Computed properties of Pb5Se2S2Te (Immm)

Pb5Se2S2Te was built from Ba5Se4Te (Immm) by replacing 50% of the Se by S in an ordered pattern, then replacing Ba by Pb.

Method
The geometry is from HSE06 (VASP, 520 eV cutoff) under symmetry constraints. Values from r2SCAN (VASP), the machine-learned potential PET-OMat-S and PBEsol (VASP) follow a separate relaxation.

Computing times, on virtual CPUs of a shared Intel Xeon server
Method | k-points | One run
HSE06 (VASP) | 3×3×3 | 12 min on 16 CPUs
PBEsol (VASP) | 5×5×5 | 2.3 min on 6 CPUs
r2SCAN (VASP) | 5×5×5 | 99 s on 16 CPUs
PET-OMat-S | n/a | under 1 s on 1 CPU
One run is the wall time to compute the 10-atom cell from scratch, at fixed geometry with those k-points, plus any analysis of its bands, orbitals and charges, which differs between methods. Semilocal runs correct the energies, forces and stresses of HSE06 (VASP) for a coarse k-mesh, and a single run's time leaves them out.

Spin-orbit coupling is left out of the properties listed below, though the crystal holds Pb and Te. The formation energy's elemental references include the S8 molecule. The HSE06 k-mesh is coarse, which can put its gap about 0.1 eV off.

Structure
data_Pb5Se2S2Te
_symmetry_space_group_name_H-M 'Immm'
_symmetry_Int_Tables_number 71
_cell_length_a 4.346
_cell_length_b 6.185
_cell_length_c 21.768
_cell_angle_alpha 90
_cell_angle_beta 90
_cell_angle_gamma 90
loop_
_atom_site_label
_atom_site_fract_x
_atom_site_fract_y
_atom_site_fract_z
S1 0.5 0 0.0989
Se1 0 0.5 0.205
Te1 0 0.5 0
Pb1 0 0 0
Pb2 0 0 0.1929
Pb3 0 0 0.3921

Properties
Property | Method and value
Band gap (eV) | HSE06 gives 0.66, r2SCAN gives 0.54, PBEsol gives 0.08
Formation energy (eV/atom) | HSE06 gives −0.529, r2SCAN gives −0.615, PET-OMat-S gives −0.504, PBEsol gives −0.482
Volume per atom (Å³) | HSE06 gives 29.26, r2SCAN gives 29.44, PET-OMat-S gives 29.95, PBEsol gives 28.33
Harmonic-mean hole mass (m_e) | r2SCAN gives 0.13

In HSE06 the gap is nearly direct. GAM in the program VASP disagrees on the volume per atom, giving 32.25 Å³.

Stability
At 0 K, PET-OMat-S finds it unstable, with imaginary vibration at the zone centre (down to 56i cm⁻¹).